Sc2FeCo (P4/mmm)

Sc2FeCo was built from Ti2FeIr (P4/mmm) by replacing Ir by Co, then replacing Ti by Sc.

How was it computed?
The geometry is from PBEsol (VASP, 500 eV cutoff) under symmetry constraints. Single-point runs followed with SCAN (GPAW). Values from the machine-learned potential MACE-MPA-0 follow a separate relaxation.

Computing times, on virtual CPUs of a shared Intel Xeon server
Method | k-points | One run
PBEsol (VASP) | 12×12×6 | not given
SCAN (GPAW) | 12×12×6 | 8.5 min on 8 CPUs
rMS-RPBEl (VASP) | 12×12×6 | not given
RPA@PBEsol (VASP) | n/a | not given
MACE-MPA-0 | n/a | under 1 s on 1 CPU
PBEsol+DMFT (w2dynamics) | 20×20×10 | not given
One run is the wall time to compute the 4-atom cell from scratch, at fixed geometry with those k-points, plus any analysis of its bands, orbitals and charges, which differs between methods. The RPA's time for a cell covers about twenty starts of its program, on the primitive cell and several k-meshes, which count as one run. DMFT's k-points and times are for primitive cells, which can have fewer atoms, and one run covers its bands and all the iterations of its loop.

The anisotropy is the energy with the spins across an axis, as a mean over such directions, less that with them along it. Here that axis is the crystal's main axis of symmetry. It is the spin-orbit part alone, with no dipolar or shape energy, for a perfectly ordered crystal at 0 K, from the magnetic force theorem on a finer k-mesh than the one listed (in the first method, 21×21×11). In tests on 17 metals, PBEsol gave the measured sign for 16, but came within a factor of two for only 10. Bulk Sc2FeCo was computed with parallel spins. At its relaxed geometry under PBEsol, the lower of two antiparallel starts ends within 15 meV per magnetic atom, so the true order is left open. A review of the runs doubts the spin moment per atom and formation energy from rMS-RPBEl (VASP), as the run may have ended in a false, metastable or unconverged electronic or spin state.

What does the calculation predict?
Property | PBEsol | MACE-MPA-0 | SCAN
Formation energy (eV/atom) | −0.205 | −0.195 | n/a
Spin moment per atom (μB) | 0.12 | n/a | 0.42
Volume per atom (Å³) | 14.55 | 15.37 | n/a
Magnetocrystalline anisotropy (positive for an easy axis), in meV/atom | 0.046 | n/a | n/a

It has no band gap in PBEsol, and the states at the Fermi level are mainly Fe d and Co d. Dynamical mean-field theory (PBEsol+DMFT in w2dynamics; U = 7.3 eV and J = 0.88 eV on Co d; U = 6.6 eV and J = 0.82 eV on Fe d) describes the paramagnet at 600 K. Such results depend on U and J. The paramagnet is a Fermi liquid. It has a mass enhancement of 1.6 and no large unscreened d moment.

What is known of its stability?
At 0 K, MACE-MPA-0 finds no imaginary vibration in a supercell of 16 atoms. The RPA's numerical error is about 5 meV per atom in a crystal with a clear gap and 15 in one without (40 in a magnetic metal), or at times three times that, so it doesn't resolve smaller differences. Its formation energies count from magnetic elements whose own energies can be 0.1 to 0.2 eV per atom off. In RPA@PBEsol (VASP), at the PBEsol geometry and so with some strain energy, this crystal's formation energy from the elements is −0.114 eV/atom.

Where are the atoms?
The crystal is tetragonal (P4/mmm). Its primitive cell in extended XYZ format, in Å:
4
Lattice="3.0739 0 0 0 3.0739 0 0 0 6.1591" pbc="T T T"
Sc 0 0 1.533
Sc 0 0 4.626
Fe 1.537 1.537 0
Co 1.537 1.537 3.08